Relaxed structures: Au6CdZrSe6

Hydrostatic pressure was applied to Au6CdZrSe6. The atoms and the lattice relaxed at each pressure.

Au6CdZrSe6 (R3), at 2 GPa, relaxed in PBEsol (VASP) (doubtful):
{"group": "R3", "cell": {"a": 7.376, "c": 19.514}, "sites": [["Au", "9b", 0.0426, 0.7902, 0.973], ["Au", "9b", 0.1095, 0.4182, 0.353], ["Cd", "3a", 0, 0, 0.2525], ["Se", "9b", 0.0027, 0.3527, 0.2208], ["Se", "9b", 0.0062, 0.6887, 0.4319], ["Zr", "3a", 0, 0, 0.8114]]}

Au6CdZrSe6 (R3), at 4 GPa, relaxed in PBEsol (VASP) (doubtful):
{"group": "R3", "cell": {"a": 7.167, "c": 19.5}, "sites": [["Au", "9b", 0.0338, 0.2628, 0.3088], ["Au", "9b", 0.1193, 0.7025, 0.6997], ["Cd", "3a", 0, 0, 0.7444], ["Se", "9b", 0.0155, 0.6796, 0.5676], ["Se", "9b", 0.04, 0.3584, 0.1143], ["Zr", "3a", 0, 0, 0.1844]]}

Au6CdZrSe6 (R3), at 6 GPa, relaxed in PBEsol (VASP) (doubtful):
{"group": "R3", "cell": {"a": 7.037, "c": 19.468}, "sites": [["Au", "9b", 0.0375, 0.785, 0.9657], ["Au", "9b", 0.1052, 0.3978, 0.3602], ["Cd", "3a", 0, 0, 0.2479], ["Se", "9b", 0.0099, 0.6958, 0.1002], ["Se", "9b", 0.016, 0.2946, 0.5518], ["Zr", "3a", 0, 0, 0.8182]]}
